Relaxed structures: W2MoO9

In W2MoO9, a fraction x of the W atoms was replaced by Te. Every composition used one cell of 12 atoms with 2 of these sites, and the atoms and the lattice relaxed.

WTeMoO9 (P3m1), unstable to distortion according to a learned potential, relaxed in PBE (GPAW):
{"group": "P3m1", "cell": {"a": 5.387, "c": 6.594}, "sites": [["Mo", "1a", 0, 0, 0.0014], ["O", "3d", 0.1663, 0.3327, 0.8337], ["O", "3d", 0.3336, 0.1668, 0.1656], ["O", "3d", 0.5005, 0.0011, 0.5002], ["Te", "1c", "2/3", "1/3", 0.3333], ["W", "1b", "1/3", "2/3", 0.6666]]}

Te2MoO9 (P-3m1), unstable to distortion according to a learned potential, relaxed in PBE (GPAW):
{"group": "P-3m1", "cell": {"a": 5.37, "c": 6.572}, "sites": [["Mo", "1a", 0, 0, 0], ["O", "3f", 0, 0.5, 0.5], ["O", "6i", 0.1666, 0.3333, 0.834], ["Te", "2d", "1/3", "2/3", 0.6663]]}
